Computed properties of Hf4ZrTiSi2O16 (P-4m2)

This crystal was built from Hf2SnSiO8 (I-4m2; itself made from HfSiO4 by substitution) by replacing 50% of the Sn by Ti in an ordered pattern, then replacing Sn by Zr.

VASP relaxed the cell in LDA, with PBE PAW potentials (O, Si, Ti_sv, Zr_sv, Hf_pv), a 520 eV cutoff, Gaussian smearing of 0.1 eV. A copy was also relaxed with the machine-learned potential PET-OMat-S.

Computing times, on virtual CPUs of a shared server
Method | k-points | One run
LDA (VASP) | 5×5×5 | 2.9 min on 4 CPUs
PET-OMat-S | n/a | under 1 s on 1 CPU
One run is the wall time to compute the 24-atom cell from scratch, at fixed geometry with those k-points, plus any analysis of its bands, orbitals and charges, which differs between methods.

The crystal is tetragonal (P-4m2). Its primitive cell in fractional coordinates:
a, b, c = 6.249, 6.617, 6.617 Å; α, β, γ = 90°, 90°, 90°
O 0.7777 0.5 0.699
O 0.2997 0 0.1916
O 0.0683 0.3136 0
O 0.583 0.8171 0.5
O 0.0683 0.6864 0
O 0.583 0.1829 0.5
O 0.2997 0 0.8084
O 0.7777 0.5 0.301
O 0.2223 0.699 0.5
O 0.7003 0.1916 0
O 0.417 0.5 0.8171
O 0.9317 0 0.3136
O 0.417 0.5 0.1829
O 0.9317 0 0.6864
O 0.7003 0.8084 0
O 0.2223 0.301 0.5
Si 0.2386 0.5 0
Si 0.7614 0 0.5
Ti 0.5 0 0
Zr 0 0.5 0.5
Hf 0 0 0
Hf 0.5 0.5 0.5
Hf 0.2786 0 0.5
Hf 0.7214 0.5 0

Property | Method and value
Band gap (eV) | LDA gives 4.04
Formation energy (eV/atom) | LDA gives −3.591
Volume per atom (Å³) | LDA gives 11.40, PET-OMat-S gives 11.97
Bulk modulus (GPa) | PET-OMat-S gives 196

In LDA the gap is nearly direct; the valence edge is mainly O p; the conduction edge is mainly Ti d and Hf d.

At 0 K, PET-OMat-S finds no imaginary vibration at the zone centre.